Relaxed structures: ScSe2

The outermost plane of Se on both faces of a (001) film of ScSe2 was replaced by S or Te. The film has 12 atoms in its cell. They relaxed, at the in-plane lattice that an earlier step gave it.

A (001) film of ScSe2, about 10 Å thick, relaxed in PBEsol:
12
Lattice="3.8187 0 0 -1.9094 6.9594 0 0 0 21.1099" pbc="T T F"
Se 0 6.479 6.164
Se 0 3.092 6.646
Sc 1.909 4.852 7.311
Se 0 6.863 8.504
Sc 0 1.984 8.933
Se 1.909 3.658 9.747
Se 0 0.825 11.363
Sc 1.909 2.499 12.177
Se 0 4.58 12.606
Sc 1.909 6.59 13.799
Se 1.909 1.391 14.464
Se 0 4.964 14.946

A (001) film of ScSe2, about 10 Å thick, relaxed in r2SCAN:
12
Lattice="3.8187 0 0 -1.9094 6.9594 0 0 0 21.1099" pbc="T T F"
Se 0 6.469 6.079
Se 0 3.038 6.584
Sc 1.909 4.812 7.223
Se 0 6.838 8.419
Sc 0 1.957 8.904
Se 1.909 3.64 9.714
Se 0 0.843 11.396
Sc 1.909 2.526 12.206
Se 0 4.605 12.691
Sc 1.909 6.63 13.887
Se 1.909 1.444 14.525
Se 0 4.973 15.031

A (001) film of ScSe2, about 10 Å thick, with S for the outermost Se, relaxed in PBEsol:
12
Lattice="3.8187 0 0 -1.9094 6.9594 0 0 0 21.7827" pbc="T T F"
S 0 6.358 6.691
Se 0 3.063 6.972
Sc 1.909 4.84 7.661
Se 0 6.85 8.876
Sc 0 1.981 9.259
Se 1.909 3.65 10.083
Se 0 0.833 11.699
Sc 1.909 2.502 12.524
Se 0 4.592 12.907
Sc 1.909 6.602 14.121
Se 1.909 1.42 14.811
S 0 5.085 15.092

A (001) film of ScSe2, about 10 Å thick, with S for the outermost Se, relaxed in r2SCAN:
12
Lattice="3.8187 0 0 -1.9094 6.9594 0 0 0 21.7827" pbc="T T F"
S 0 6.355 6.616
Se 0 3.006 6.908
Sc 1.909 4.794 7.573
Se 0 6.822 8.803
Sc 0 1.948 9.229
Se 1.909 3.628 10.045
Se 0 0.855 11.738
Sc 1.909 2.535 12.554
Se 0 4.621 12.98
Sc 1.909 6.648 14.209
Se 1.909 1.477 14.875
S 0 5.087 15.167

A (001) film of ScSe2, about 10 Å thick, with Te for the outermost Se, relaxed in PBEsol:
12
Lattice="3.8187 0 0 -1.9094 6.9594 0 0 0 21.7827" pbc="T T F"
Te 0 6.628 6.24
Se 0 3.108 6.985
Sc 1.909 4.848 7.626
Se 0 6.883 8.786
Sc 0 1.989 9.282
Se 1.909 3.667 10.085
Se 0 0.816 11.698
Sc 1.909 2.494 12.501
Se 0 4.559 12.997
Sc 1.909 6.594 14.157
Se 1.909 1.375 14.798
Te 0 4.814 15.542

A (001) film of ScSe2, about 10 Å thick, with Te for the outermost Se, relaxed in r2SCAN:
12
Lattice="3.8187 0 0 -1.9094 6.9594 0 0 0 21.7827" pbc="T T F"
Te 0 6.609 6.131
Se 0 3.066 6.933
Sc 1.909 4.823 7.541
Se 0 6.87 8.678
Sc 0 1.973 9.258
Se 1.909 3.658 10.06
Se 0 0.825 11.723
Sc 1.909 2.51 12.525
Se 0 4.572 13.105
Sc 1.909 6.619 14.242
Se 1.909 1.416 14.85
Te 0 4.833 15.652
